Relaxed structures: Ti2AlC

Hydrostatic pressure was applied to Ti2AlC. The atoms and the lattice relaxed at each pressure.

Ti2AlC (P63/mmc), at 6 GPa, relaxed in PBE:
{"group": "P6_3/mmc", "cell": {"a": 3.027, "c": 13.541}, "sites": [["Al", "2d", "1/3", "2/3", 0.75], ["C", "2a", 0, 0, 0], ["Ti", "4f", "1/3", "2/3", 0.0846]]}

Ti2AlC (P63/mmc), at 9 GPa, relaxed in PBE:
{"group": "P6_3/mmc", "cell": {"a": 3.01, "c": 13.455}, "sites": [["Al", "2d", "1/3", "2/3", 0.75], ["C", "2a", 0, 0, 0], ["Ti", "4f", "1/3", "2/3", 0.0851]]}

Ti2AlC (P63/mmc), at 12 GPa, relaxed in PBE:
{"group": "P6_3/mmc", "cell": {"a": 2.994, "c": 13.377}, "sites": [["Al", "2d", "1/3", "2/3", 0.75], ["C", "2a", 0, 0, 0], ["Ti", "4f", "1/3", "2/3", 0.0856]]}
